Crystal record: ZrWN2O2 (Pc)

This crystal was modelled from HfWN2O2 (Pc; itself made from NbNO by substitution) by replacing Hf by Zr.

We optimised the atoms and lattice with plane-wave PBEsol in Quantum ESPRESSO, keeping the symmetry. We then ran the hybrid HSE06@PBE (GPAW) and LAK (VASP) on the result.

Computing times, on virtual CPUs of a shared server
Method | k-points | One run
PBEsol (Quantum ESPRESSO) | 5×5×5 | 2.6 min on 8 CPUs
LAK (VASP) | 5×5×5 | not given
HSE06@PBE (GPAW) | 3×3×3 | not given
One run is the wall time to compute the 12-atom cell from scratch, at fixed geometry with those k-points, plus any analysis of its bands, orbitals and charges, which differs between methods.

The HSE06@PBE k-mesh misses a band edge, which was reached by a step of 0.25 eV along the PBEsol bands. Spin-orbit coupling is left out of the properties listed below, though the crystal holds W. In LAK, the conduction edge lies off the points of symmetry and was only roughly located, which at times puts the electron mass 10% or more off.

data_ZrWN2O2
_symmetry_space_group_name_H-M 'Pc'
_symmetry_Int_Tables_number 7
_cell_length_a 5.027
_cell_length_b 5.051
_cell_length_c 5.201
_cell_angle_alpha 90
_cell_angle_beta 99.23
_cell_angle_gamma 90
loop_
_atom_site_label
_atom_site_fract_x
_atom_site_fract_y
_atom_site_fract_z
N1 0.427 0.5154 0.467
N2 0.5354 0.0067 0.5217
O1 0.0703 0.0538 0.3553
O2 0.9526 0.5921 0.1537
Zr1 0.7177 0.2921 0.281
W1 0.2971 0.2081 0.7213

Zr has 4 N at 2.13 to 2.23 and 3 O at 2.09 to 2.18 Å; W has 4 N at 1.93 to 2.21 and 3 O at 1.95 to 2.20 Å.

Property | Method and value
Band gap (eV) | PBEsol gives 0.86, HSE06@PBE gives 1.95, LAK gives 1.24
Formation energy (eV/atom) | PBEsol gives −1.821
Volume per atom (Å³) | PBEsol gives 10.86
Harmonic-mean electron mass (m_e) | LAK gives 0.787

In PBEsol the gap is indirect; the valence edge is mainly N p; the conduction edge is mainly W d. The machine-learned potential MACE-MPA-0 has no result, as it relaxes the crystal to another structure.